Relaxed structures: In5Sn2

A uniaxial stress strained In5Sn2 along [100]. Positive strain is tensile. Indices refer to the conventional cell of the ordered crystal (C2/m). On the cubic axes of the simpler crystal in which In and Sn aren't told apart, [100] is of the type <210>. The atoms and the rest of the lattice relaxed, so that the only stress is the imposed one.

In5Sn2 (C2/m), relaxed in PBEsol (GPAW):
{"group": "C2/m", "cell": {"a": 10.754, "b": 4.733, "c": 7.087, "beta": 96.32}, "sites": [["In", "2a", 0, 0, 0], ["In", "4i", 0.1439, 0, 0.4277], ["In", "4i", 0.2146, 0.5, 0.1422], ["Sn", "4i", 0.0711, 0.5, 0.7124]]}

In5Sn2 (C2/m), +0.5% uniaxial strain along [100], relaxed in r2SCAN (VASP):
{"group": "C2/m", "cell": {"a": 10.983, "b": 4.779, "c": 7.179, "beta": 96.34}, "sites": [["In", "2a", 0, 0, 0], ["In", "4i", 0.1448, 0, 0.4278], ["In", "4i", 0.2144, 0.5, 0.1405], ["Sn", "4i", 0.07, 0.5, 0.7096]]}

In5Sn2 (C2/m), +0.5% uniaxial strain along [100], relaxed in PBEsol (GPAW):
{"group": "C2/m", "cell": {"a": 10.808, "b": 4.723, "c": 7.081, "beta": 96.28}, "sites": [["In", "2a", 0, 0, 0], ["In", "4i", 0.1438, 0, 0.4276], ["In", "4i", 0.2146, 0.5, 0.1423], ["Sn", "4i", 0.0712, 0.5, 0.7124]]}

In5Sn2 (C2/m), +1% uniaxial strain along [100], relaxed in r2SCAN (VASP):
{"group": "C2/m", "cell": {"a": 11.037, "b": 4.768, "c": 7.176, "beta": 96.41}, "sites": [["In", "2a", 0, 0, 0], ["In", "4i", 0.1446, 0, 0.4277], ["In", "4i", 0.2142, 0.5, 0.1406], ["Sn", "4i", 0.0705, 0.5, 0.7098]]}

In5Sn2 (C2/m), +1% uniaxial strain along [100], relaxed in PBEsol (GPAW):
{"group": "C2/m", "cell": {"a": 10.861, "b": 4.711, "c": 7.079, "beta": 96.33}, "sites": [["In", "2a", 0, 0, 0], ["In", "4i", 0.1437, 0, 0.4276], ["In", "4i", 0.2145, 0.5, 0.1423], ["Sn", "4i", 0.0714, 0.5, 0.7124]]}

In5Sn2 (C2/m), +1.5% uniaxial strain along [100], relaxed in r2SCAN (VASP):
{"group": "C2/m", "cell": {"a": 11.092, "b": 4.755, "c": 7.172, "beta": 96.55}, "sites": [["In", "2a", 0, 0, 0], ["In", "4i", 0.1443, 0, 0.4275], ["In", "4i", 0.2142, 0.5, 0.1407], ["Sn", "4i", 0.071, 0.5, 0.7103]]}

In5Sn2 (C2/m), +1.5% uniaxial strain along [100], relaxed in PBEsol (GPAW):
{"group": "C2/m", "cell": {"a": 10.915, "b": 4.697, "c": 7.078, "beta": 96.45}, "sites": [["In", "2a", 0, 0, 0], ["In", "4i", 0.1435, 0, 0.4275], ["In", "4i", 0.2145, 0.5, 0.1423], ["Sn", "4i", 0.0716, 0.5, 0.7126]]}

In5Sn2 (C2/m), +1.5% uniaxial strain along [100], other dimensions held, relaxed in r2SCAN (VASP):
{"group": "C2/m", "cell": {"a": 11.092, "b": 4.792, "c": 7.183, "beta": 96.4}, "sites": [["In", "2a", 0, 0, 0], ["In", "4i", 0.1444, 0, 0.4277], ["In", "4i", 0.2142, 0.5, 0.1407], ["Sn", "4i", 0.0705, 0.5, 0.7096]]}

In5Sn2 (C2/m), +1.5% uniaxial strain along [100], other dimensions held, relaxed in PBEsol (GPAW):
{"group": "C2/m", "cell": {"a": 10.915, "b": 4.733, "c": 7.088, "beta": 96.41}, "sites": [["In", "2a", 0, 0, 0], ["In", "4i", 0.1437, 0, 0.4276], ["In", "4i", 0.2146, 0.5, 0.1423], ["Sn", "4i", 0.0713, 0.5, 0.7123]]}
